Relaxed structures: PdSeO3

One point defect at a time was put into a sheet of PdSeO3: O vacancy (3-fold site); Se vacancy. The perfect cell has 20 atoms. Its lattice was held, and the atoms relaxed.

A sheet of PdSeO3, relaxed in PBE (GPAW):
20
Lattice="6.6195 4.0657 0 -6.6195 4.0657 0 0 0 17.0736" pbc="T T F"
Se -1.655 4.363 6.576
Se 4.965 4.363 6.576
O -3.035 3.384 6.812
O -0.275 3.384 6.812
O 3.585 3.384 6.812
O -0.275 7.45 6.812
O -1.655 1.187 8.189
O -1.655 5.252 8.189
Pd -3.31 2.326 8.537
Pd 0 2.326 8.537
Pd 3.31 2.326 8.537
Pd 0 6.391 8.537
O -4.965 3.465 8.885
O 1.655 3.465 8.885
O 0.275 1.267 10.262
O -3.585 5.333 10.262
O 0.275 5.333 10.262
O 3.035 5.333 10.262
Se -4.965 4.354 10.498
Se 1.655 4.354 10.498

A neutral O vacancy (3-fold site) in a sheet of PdSeO3, 20-atom cell, relaxed in PBE (GPAW):
19
Lattice="6.6195 4.0657 0 -6.6195 4.0657 0 0 0 17.0736" pbc="T T F"
Se 4.965 4.487 6.579
O 3.629 3.446 6.809
O -0.319 7.512 6.809
Se -1.655 4.643 6.865
O -3.01 3.57 6.997
O -0.299 3.57 6.997
O -1.655 1.24 8.219
Pd -3.355 2.328 8.548
Pd 0.045 2.328 8.548
Pd 3.588 2.267 8.472
Pd -0.278 6.333 8.472
O -5.054 3.359 8.876
O 1.744 3.359 8.876
O -3.363 5.126 10.083
O 0.053 5.126 10.083
O 0.43 1.264 10.25
O 2.88 5.33 10.25
Se -4.838 4.294 10.416
Se 1.528 4.294 10.416

A neutral Se vacancy in a sheet of PdSeO3, 20-atom cell, spin-polarized, relaxed in PBE (GPAW):
19
Lattice="6.6195 4.0657 0 -6.6195 4.0657 0 0 0 17.0736" pbc="T T F"
Se 4.965 4.328 6.499
O 3.568 3.38 6.708
O -0.259 7.446 6.708
O -2.322 3.322 7.063
O -0.988 3.322 7.063
O 4.965 5.019 8.228
O -1.655 5.562 8.42
Pd 3.329 2.421 8.511
Pd -0.02 6.486 8.511
Pd -3.155 2.271 8.556
Pd -0.155 2.271 8.556
O -4.818 3.481 8.799
O 1.508 3.481 8.799
O 0.335 1.187 10.215
O 2.975 5.253 10.215
O -3.564 5.435 10.267
O 0.254 5.435 10.267
Se -4.857 4.336 10.421
Se 1.547 4.336 10.421
